Crystal record: NaLiBa2Pd2H6 (P-3m1)

This crystal was modelled from NaBaPdH3 (P63/mmc) by replacing 50% of the Na by Li in an ordered pattern.

VASP relaxed the cell in PBE, with PBE PAW potentials (H, Li_sv, Na_pv, Pd, Ba_sv), a 520 eV cutoff, Gaussian smearing of 0.02 eV. That geometry also served for G0W0@PBEsol (VASP) and r2SCAN (Quantum ESPRESSO). A copy was also relaxed with the machine-learned potential MACE-MPA-0.

Computing times, on virtual CPUs of a shared server
Method | k-points | One run
PBE (VASP) | 5×5×4 | not given
r2SCAN (Quantum ESPRESSO) | 5×5×4 | 3 min on 6 CPUs
HSE06@PBE (GPAW) | 3×3×2 | not given
G0W0@PBEsol (VASP) | 2×2×2 | not given
MACE-MPA-0 | n/a | under 1 s on 1 CPU
One run is the wall time to compute the 12-atom cell from scratch, at fixed geometry with those k-points, plus any analysis of its bands, orbitals and charges, which differs between methods.

The G0W0@PBEsol gap is rough, as its k-mesh is coarse. In PBE, the conduction edge lies off the points of symmetry and was only roughly located, which at times puts the electron mass 10% or more off.

Band gap (eV): PBE gives 1.28, G0W0@PBEsol gives 2.11, r2SCAN gives 1.64
Formation energy (eV/atom): PBE gives −0.426, MACE-MPA-0 gives −0.459
Volume per atom (Å³): PBE gives 15.73, MACE-MPA-0 gives 15.51
Bulk modulus (GPa): PBE gives 36, MACE-MPA-0 gives 41
Harmonic-mean electron mass (m_e): PBE gives 0.456, r2SCAN gives 0.484
Harmonic-mean hole mass (m_e): PBE gives 0.57, r2SCAN gives 0.63
Shear modulus (GPa): PBE gives 13, MACE-MPA-0 gives 10

In PBE the gap is indirect; the conduction edge is mainly Ba d and Pd p. mBJ in the program VASP has no result, as it failed a test of convergence.

At 0 K, PBE finds no imaginary vibration at the zone centre.

{"space_group": "P-3m1 (No. 164)", "abc_angstrom": [5.978, 5.978, 6.101], "angles": [90, 90, 120], "sites": [["H", "6i", 0.1642, 0.3284, 0.2696], ["Li", "1b", 0, 0, 0.5], ["Na", "1a", 0, 0, 0], ["Pd", "2d", 0.3333, 0.6667, 0.2511], ["Ba", "2d", 0.6667, 0.3333, 0.2559]]}